Relaxed structures: Hf2TiC3

In Hf2TiC3, one C atom in 12 (next to 3 Hf and 3 Ti) was replaced by B or N. All runs used one cell of 24 atoms, in which the atoms and the lattice relaxed.

B substituting for C (next to 3 Hf and 3 Ti) in Hf2TiC3 (P-3m1), 1 in 12, relaxed in PBE (Quantum ESPRESSO):
{"group": "P3m1", "cell": {"a": 6.475, "c": 7.873}, "sites": [["B", "1a", 0, 0, 0.651], ["C", "1b", "1/3", "2/3", 0.9995], ["C", "1c", "2/3", "1/3", 0.3443], ["C", "3d", 0.1671, 0.3343, 0.3437], ["C", "3d", 0.3339, 0.167, 0.0011], ["C", "3d", 0.5, 0, 0.656], ["Hf", "1a", 0, 0, 0.1736], ["Hf", "1c", "2/3", "1/3", 0.8278], ["Hf", "3d", 0.0003, 0.5002, 0.1726], ["Hf", "3d", 0.1684, 0.3368, 0.8302], ["Ti", "1b", "1/3", "2/3", 0.5001], ["Ti", "3d", 0.3408, 0.1704, 0.4977]]}

N substituting for C (next to 3 Hf and 3 Ti) in Hf2TiC3 (P-3m1), 1 in 12, relaxed in PBE (Quantum ESPRESSO):
{"group": "P3m1", "cell": {"a": 6.44, "c": 7.852}, "sites": [["C", "1b", "1/3", "2/3", 0.999], ["C", "1c", "2/3", "1/3", 0.3454], ["C", "3d", 0.1662, 0.3325, 0.3452], ["C", "3d", 0.3327, 0.1663, 0.9991], ["C", "3d", 0.5001, 0.0003, 0.6554], ["Hf", "1a", 0, 0, 0.1729], ["Hf", "1c", "2/3", "1/3", 0.8274], ["Hf", "3d", 0.0003, 0.5002, 0.1722], ["Hf", "3d", 0.1666, 0.3331, 0.8273], ["N", "1a", 0, 0, 0.6603], ["Ti", "1b", "1/3", "2/3", 0.4999], ["Ti", "3d", 0.3353, 0.1677, 0.4992]]}
